Crystal record: Sb3GaN2As2 (Cmm2)

This crystal was derived from In3GaN2As2 (Cmm2; itself made from GaAl3N4 by substitution) by replacing In by Sb.

Structure relaxed by PBEsol in our DFT code. Relaxed separately: the hybrid HSE06 (our DFT code), the machine-learned potential PET-OMat-S and r2SCAN (our DFT code).

Computing times, on virtual CPUs of a shared Intel Xeon server
Method | k-points | One run
PBEsol (our DFT code) | 7×7×7 | 3.9 min on 1 CPU
r2SCAN (our DFT code) | 7×7×7 | 2.8 min on 1 CPU
HSE06 (our DFT code) | 6×6×6 | 4.1 min on 6 CPUs
PET-OMat-S | n/a | under 1 s on 1 CPU
One run is the wall time to compute the 8-atom cell from scratch, at fixed geometry with those k-points, plus any analysis of its bands, orbitals and charges, which differs between methods.

A machine-learned potential finds that this structure, once disturbed, distorts and gains at least 95 meV per atom. HSE06 tends to make a metal's bands too wide and its moments too large, so a GGA is often nearer to measurement. The density of states is a broadened average over interpolated bands, and can be 20% or more from the value at the Fermi level itself.

Orthorhombic, Cmm2 (No. 35), with a = 7.994 Å, b = 8.383 Å, c = 5.060 Å
N 4d (0.208, 0, 0.247)
Ga 2a (0, 0, 0.050)
As 4e (0, 0.254, 0.769)
Sb 4c (1/4, 1/4, 0.396), 2b (0, 1/2, 0.126)

Property | Method and value
Formation energy (eV/atom) | PBEsol gives 0.372, HSE06 gives 0.493, PET-OMat-S gives 0.375, r2SCAN gives 0.417
Volume per atom (Å³) | PBEsol gives 21.19, HSE06 gives 21.23, PET-OMat-S gives 22.20, r2SCAN gives 21.60
Density of states at E_F (states/eV per atom) | PBEsol gives 0.27, HSE06 gives 0.21, r2SCAN gives 0.25
Highest phonon at Γ (cm⁻¹) | PBEsol gives 540, PET-OMat-S gives 500, r2SCAN gives 550

It has no band gap in PBEsol. It has none in HSE06 either. MS0 in the program VASP has no result, as its relaxation didn't settle in 14 steps.

At 0 K, PBEsol finds it unstable, with imaginary vibration at the zone centre (down to 108i cm⁻¹). In PBEsol it is unstable against its elements.